Tetragonal Cs2LiCdF6 from first principles

This crystal was built from Cs2KCdF6 (C2/m) by replacing K by Li.

Method
The geometry is from PBEsol (our DFT code, 420 eV cutoff) under symmetry constraints. Values from the hybrid HSE06 (our DFT code), the machine-learned potential SevenNet-0 and r2SCAN (our DFT code) follow a separate relaxation.

Computing times, on virtual CPUs of a shared AMD EPYC server
Method | k-points | One run
PBEsol (our DFT code) | 6×6×6 | 24 s on 1 CPU
r2SCAN (our DFT code) | 6×6×6 | 23 s on 1 CPU
HISS (our DFT code) | 6×6×6 | 44 s on 4 CPUs
HSE06 (our DFT code) | 6×6×6 | 31 s on 6 CPUs
SevenNet-0 | n/a | under 1 s on 1 CPU
One run is the wall time to compute the 10-atom cell from scratch, at fixed geometry with those k-points, plus any analysis of its bands, orbitals and charges, which differs between methods.

A machine-learned potential finds that this structure, once disturbed, distorts and gains at least 11 meV per atom. The relaxed crystal lies within 0.1 Å of the higher symmetry Fm-3m. In a test of crystals so near a higher symmetry, about one in twenty had stopped over 1 meV per atom short of its minimum. HSE06 tends to make a metal's bands too wide and its moments too large, so a GGA is often nearer to measurement. The density of states is a broadened average over interpolated bands, and can be 20% or more from the value at the Fermi level itself. A review of the runs doubts the density of states, as the average over energy may be far from the value at the Fermi level itself, and can even change the other way.

Structure
Tetragonal, I4/mmm (No. 139), with a = 6.117 Å, c = 8.629 Å
F 4e (0, 0, 0.248), 8h (0.250, 0.250, 0)
Li 2a (0, 0, 0)
Cd 2b (0, 0, 1/2)
Cs 4d (0, 1/2, 1/4)

Stability
At 0 K, PBEsol finds no imaginary vibration at the zone centre, though HSE06 finds a vibration that is very soft or unstable.

Properties
Property | PBEsol | HSE06 | SevenNet-0 | r2SCAN
Formation energy (eV/atom) | −2.345 | −2.318 | −2.342 | −2.550
Volume per atom (Å³) | 16.14 | 17.63 | 17.68 | 16.37
Bulk modulus (GPa) | 39 | n/a | 28 | 41
Density of states at E_F (states/eV per atom) | 0.85 | 0.55 | n/a | 0.80
Shear modulus (GPa) | 11 | n/a | 7 | 10
Debye temperature from elasticity (K) | 191 | n/a | 153 | 187
Highest phonon at Γ (cm⁻¹) | 338 | 513 | 323 | 343

It has no band gap in PBEsol, and the states at the Fermi level are mainly F p. It has none in HISS or HSE06 either. Local-orbital PBEsol in the program SIESTA disagrees on the density of states at E_F, giving 1.07 states/eV per atom.